RuFeCu4 (Pmmm)

This crystal was built from RuFeIr4 (Pmmm) by replacing Ir by Cu.

How was it computed?
We optimised the atoms and lattice with plane-wave PBEsol in VASP, keeping the symmetry. For comparison we relaxed it with the machine-learned potential SevenNet-0.

Computing times, on virtual CPUs of a shared Intel Xeon server
Method | k-points | One run
PBEsol (VASP) | 13×9×4 | not given
r2SCAN (VASP) | 13×9×4 | not given
SevenNet-0 | n/a | under 1 s on 1 CPU
PBEsol+DMFT (w2dynamics) | 14×10×4 | 5.9 min on 16 CPUs
One run is the wall time to compute the 6-atom cell from scratch, at fixed geometry with those k-points, plus any analysis of its bands, orbitals and charges, which differs between methods. DMFT's k-points and times are for primitive cells, which can have fewer atoms, and one run covers its bands and all the iterations of its loop.

In a related crystal, the magnetocrystalline anisotropy (positive for an easy axis) still moved with levels on about a quarter more k-points along each axis than its usual fine mesh. The anisotropy is the energy with the spins across an axis, as a mean over such directions, less that with them along it. Here that axis is the orthorhombic axis of 7.78 Å. It is the spin-orbit part alone, with no dipolar or shape energy, for a perfectly ordered crystal at 0 K, from the magnetic force theorem on a finer k-mesh than the one listed (in the first method, 26×18×8). In tests on 17 metals, PBEsol gave the measured sign for 16, but came within a factor of two for only 10. Bulk RuFeCu4 was computed with parallel spins. At its relaxed geometry under PBEsol, one antiparallel start ends about 160 meV per magnetic atom higher, and no other order was tried.

Where are the atoms?
Orthorhombic, Pmmm (No. 47), with a = 2.480 Å, b = 3.670 Å, c = 7.784 Å
Fe 1a (0, 0, 0)
Ru 1h (1/2, 1/2, 1/2)
Cu 2q (0, 0, 0.324), 2t (1/2, 1/2, 0.161)

What does the calculation predict?
Property | Method and value
Formation energy (eV/atom) | PBEsol gives 0.240, SevenNet-0 gives 0.209
Spin moment per atom (μB) | PBEsol gives 0.48
Volume per atom (Å³) | PBEsol gives 11.81, SevenNet-0 gives 12.36
Magnetocrystalline anisotropy (positive for an easy axis), in meV/atom | PBEsol gives 0.006

It has no band gap in PBEsol, and the states at the Fermi level are mainly Ru d, Fe d and Cu d. Dynamical mean-field theory (PBEsol+DMFT in w2dynamics; U = 6.6 eV and J = 0.82 eV on Fe d; U = 4.7 eV and J = 0.62 eV on Ru d) describes the paramagnet at 600 K. Such results depend on U and J. The paramagnet is a bad metal, in which d electrons of Fe scatter too strongly to form quasiparticles, so it has no mass enhancement. It has unscreened d moments of up to 2.4 μB.

What is known of its stability?
At 0 K, SevenNet-0 finds no imaginary vibration in a supercell of 48 atoms. In PBEsol it is unstable against its elements.